Relaxed structures: NbWTi2O8

In NbWTi2O8, every Ti atom was replaced by V or Hf. Each began in the structure of NbWTi2O8, and the atoms and the lattice relaxed within its symmetry.

NbWTi2O8 (Cm), relaxed in r2SCAN+D3(BJ)-ATM:
{"group": "Cm", "cell": {"a": 9.839, "b": 3.802, "c": 7.957, "beta": 109.8}, "sites": [["Nb", "2a", 0.0279, 0, 0.0091], ["O", "2a", 0.0183, 0, 0.7441], ["O", "2a", 0.0434, 0, 0.275], ["O", "2a", 0.2111, 0, 0.6053], ["O", "2a", 0.2392, 0, 0.1309], ["O", "2a", 0.2656, 0.5, 0.8926], ["O", "2a", 0.2881, 0.5, 0.3968], ["O", "2a", 0.4632, 0, 0.9743], ["O", "2a", 0.4652, 0, 0.4804], ["Ti", "2a", 0.2538, 0, 0.3834], ["Ti", "2a", 0.4989, 0.5, 0.491], ["W", "2a", 0.2252, 0, 0.8671]]}

NbWHf2O8 (Cm), relaxed in PBEsol:
{"group": "Cm", "cell": {"a": 10.401, "b": 4.051, "c": 7.854, "beta": 111.73}, "sites": [["Hf", "2a", 0.0018, 0, 0.5096], ["Hf", "2a", 0.2497, 0, 0.3647], ["Nb", "2a", 0.472, 0.5, 0.9854], ["O", "2a", 0.0335, 0, 0.2611], ["O", "2a", 0.0448, 0, 0.783], ["O", "2a", 0.2166, 0, 0.0974], ["O", "2a", 0.2191, 0, 0.6151], ["O", "2a", 0.2631, 0.5, 0.8783], ["O", "2a", 0.2888, 0.5, 0.3951], ["O", "2a", 0.4638, 0, 0.4835], ["O", "2a", 0.4773, 0, 0.9914], ["W", "2a", 0.2696, 0, 0.8855]]}

NbWHf2O8 (Cm), relaxed in r2SCAN+D3(BJ)-ATM:
{"group": "Cm", "cell": {"a": 10.461, "b": 4.078, "c": 7.815, "beta": 111.62}, "sites": [["Hf", "2a", 0.0007, 0, 0.5086], ["Hf", "2a", 0.2501, 0, 0.3658], ["Nb", "2a", 0.4692, 0.5, 0.9824], ["O", "2a", 0.0352, 0, 0.2608], ["O", "2a", 0.0421, 0, 0.7823], ["O", "2a", 0.2173, 0, 0.6161], ["O", "2a", 0.2205, 0, 0.0984], ["O", "2a", 0.2645, 0.5, 0.8787], ["O", "2a", 0.2889, 0.5, 0.3954], ["O", "2a", 0.463, 0, 0.4834], ["O", "2a", 0.4764, 0, 0.9904], ["W", "2a", 0.2722, 0, 0.8877]]}

NbWHf2O8 (Cm), held on the lattice of NbWTi2O8, relaxed in r2SCAN:
{"group": "Cm", "cell": {"a": 9.882, "b": 3.804, "c": 7.97, "beta": 109.77}, "sites": [["Hf", "2a", 0.0075, 0, 0.5055], ["Hf", "2a", 0.2485, 0, 0.3719], ["Nb", "2a", 0.0254, 0, 0.0061], ["O", "2a", 0.0122, 0, 0.752], ["O", "2a", 0.0301, 0, 0.259], ["O", "2a", 0.2272, 0, 0.6206], ["O", "2a", 0.241, 0, 0.1224], ["O", "2a", 0.2611, 0.5, 0.8957], ["O", "2a", 0.2857, 0.5, 0.4102], ["O", "2a", 0.4629, 0, 0.9722], ["O", "2a", 0.4703, 0, 0.4648], ["W", "2a", 0.228, 0, 0.8695]]}

NbWHf2O8 (Cm), held on the lattice of NbWTi2O8, relaxed in PBEsol:
{"group": "Cm", "cell": {"a": 9.812, "b": 3.801, "c": 7.945, "beta": 110.11}, "sites": [["Hf", "2a", 0.0089, 0, 0.5076], ["Hf", "2a", 0.2478, 0, 0.3706], ["Nb", "2a", 0.0235, 0, 0.0067], ["O", "2a", 0.0101, 0, 0.7529], ["O", "2a", 0.0267, 0, 0.2576], ["O", "2a", 0.2313, 0, 0.6223], ["O", "2a", 0.2411, 0, 0.1211], ["O", "2a", 0.2619, 0.5, 0.8952], ["O", "2a", 0.2849, 0.5, 0.4103], ["O", "2a", 0.4633, 0, 0.9727], ["O", "2a", 0.4718, 0, 0.4642], ["W", "2a", 0.2286, 0, 0.8687]]}

NbWHf2O8 (Cm), held on the lattice of NbWTi2O8, relaxed in r2SCAN+D3(BJ)-ATM:
{"group": "Cm", "cell": {"a": 9.838, "b": 3.802, "c": 7.957, "beta": 109.82}, "sites": [["Hf", "2a", 0.0077, 0, 0.506], ["Hf", "2a", 0.2484, 0, 0.3714], ["Nb", "2a", 0.0249, 0, 0.0061], ["O", "2a", 0.0111, 0, 0.7519], ["O", "2a", 0.029, 0, 0.2585], ["O", "2a", 0.2283, 0, 0.6211], ["O", "2a", 0.2417, 0, 0.1224], ["O", "2a", 0.2613, 0.5, 0.8958], ["O", "2a", 0.285, 0.5, 0.41], ["O", "2a", 0.4633, 0, 0.9724], ["O", "2a", 0.471, 0, 0.4651], ["W", "2a", 0.2282, 0, 0.8694]]}
